Relaxed structures: SiO2

The crystal structure of SiO2 at 6 GPa was changed from I4/mmm to P6222, P41212 or rutile. The composition was held, and the atoms and the lattice relaxed at 6 GPa within each structure's symmetry.

SiO2 (I4/mmm), at 6 GPa, relaxed in PBE+D3 (VASP):
{"group": "I4/mmm", "cell": {"a": 8.824, "c": 5.236}, "sites": [["O", "8f", 0.25, 0.25, 0.25], ["O", "8i", 0, 0.2136, 0], ["Si", "8h", 0.1777, 0.1777, 0]]}

SiO2 (P6222), at 6 GPa, relaxed in PBEsol (Quantum ESPRESSO):
{"group": "P6_222", "cell": {"a": 4.996, "c": 5.519}, "sites": [["O", "6j", 0.2038, 0.4076, 0.5], ["Si", "3c", 0, 0.5, "2/3"]]}

SiO2 (P6222), at 6 GPa, relaxed in PBE+D3 (VASP):
{"group": "P6_222", "cell": {"a": 5.002, "c": 5.533}, "sites": [["O", "6j", 0.2037, 0.4073, 0.5], ["Si", "3c", 0, 0.5, "2/3"]]}

SiO2 (P41212), at 6 GPa, relaxed in PBE+D3 (VASP):
{"group": "P4_12_12", "cell": {"a": 4.704, "c": 6.293}, "sites": [["O", "8b", 0.1695, 0.2243, 0.7876], ["Si", "4a", 0.1665, 0.8335, 0.25]]}

SiO2 (P42/mnm), at 6 GPa, relaxed in PBEsol (Quantum ESPRESSO):
{"group": "P4_2/mnm", "cell": {"a": 4.163, "c": 2.669}, "sites": [["O", "4f", 0.1947, 0.8053, 0.5], ["Si", "2a", 0, 0, 0]]}

SiO2 (P42/mnm), at 6 GPa, relaxed in PBE+D3 (VASP):
{"group": "P4_2/mnm", "cell": {"a": 4.181, "c": 2.677}, "sites": [["O", "4f", 0.1945, 0.8055, 0.5], ["Si", "2a", 0, 0, 0]]}
